Relaxed structures: ZrTiO4

In ZrTiO4, a fraction x of the Zr atoms was replaced by Hf. Every composition used one cell of 12 atoms with 2 of these sites, and the atoms and the lattice relaxed.

HfZrTi2O8 (P2), relaxed in PBE (VASP):
{"group": "P2", "cell": {"a": 4.798, "b": 5.72, "c": 5.068, "beta": 90.19}, "sites": [["Hf", "1b", 0, 0.822, 0.5], ["O", "2e", 0.2093, 0.1114, 0.6824], ["O", "2e", 0.2433, 0.8833, 0.1653], ["O", "2e", 0.2576, 0.3842, 0.161], ["O", "2e", 0.287, 0.6137, 0.6815], ["Ti", "1a", 0, 0.1863, 0], ["Ti", "1c", 0.5, 0.6872, 0], ["Zr", "1d", 0.5, 0.3194, 0.5]]}

HfTiO4 (Pnc2), relaxed in PBE (VASP):
{"group": "Pnc2", "cell": {"a": 5.064, "b": 4.772, "c": 5.718}, "sites": [["Hf", "2b", 0.5, 0, 0.1752], ["O", "4c", 0.1628, 0.7415, 0.6179], ["O", "4c", 0.3197, 0.213, 0.8872], ["Ti", "2a", 0, 0, 0.8147]]}
